Relaxed structures: Li6AsSb

In Li6AsSb, every Sb atom was replaced by P or Bi. Each began in the structure of Li6AsSb, and the atoms and the lattice relaxed within its symmetry.

Li6AsSb (P-6m2), relaxed in TM (VASP):
{"group": "P-6m2", "cell": {"a": 4.472, "c": 7.95}, "sites": [["As", "1f", "2/3", "1/3", 0.5], ["Li", "1a", 0, 0, 0], ["Li", "1b", 0, 0, 0.5], ["Li", "2h", "1/3", "2/3", 0.3435], ["Li", "2i", "2/3", "1/3", 0.172], ["Sb", "1c", "1/3", "2/3", 0]]}

Li6AsSb (P-6m2), relaxed in HSE12s (VASP):
{"group": "P-6m2", "cell": {"a": 4.501, "c": 8.022}, "sites": [["As", "1f", "2/3", "1/3", 0.5], ["Li", "1a", 0, 0, 0], ["Li", "1b", 0, 0, 0.5], ["Li", "2h", "1/3", "2/3", 0.3434], ["Li", "2i", "2/3", "1/3", 0.1725], ["Sb", "1c", "1/3", "2/3", 0]]}

Li6AsP (P-6m2), relaxed in HSE06 (VASP):
{"group": "P-6m2", "cell": {"a": 4.271, "c": 7.632}, "sites": [["As", "1f", "2/3", "1/3", 0.5], ["Li", "1a", 0, 0, 0], ["Li", "1b", 0, 0, 0.5], ["Li", "2h", "1/3", "2/3", 0.3314], ["Li", "2i", "2/3", "1/3", 0.1618], ["P", "1c", "1/3", "2/3", 0]]}

Li6AsP (P-6m2), relaxed in HSE12s (VASP):
{"group": "P-6m2", "cell": {"a": 4.266, "c": 7.625}, "sites": [["As", "1f", "2/3", "1/3", 0.5], ["Li", "1a", 0, 0, 0], ["Li", "1b", 0, 0, 0.5], ["Li", "2h", "1/3", "2/3", 0.3317], ["Li", "2i", "2/3", "1/3", 0.1617], ["P", "1c", "1/3", "2/3", 0]]}

Li6AsBi (P-6m2), relaxed in HSE12s (VASP):
{"group": "P-6m2", "cell": {"a": 4.557, "c": 8.115}, "sites": [["As", "1f", "2/3", "1/3", 0.5], ["Bi", "1c", "1/3", "2/3", 0], ["Li", "1a", 0, 0, 0], ["Li", "1b", 0, 0, 0.5], ["Li", "2h", "1/3", "2/3", 0.3449], ["Li", "2i", "2/3", "1/3", 0.1772]]}
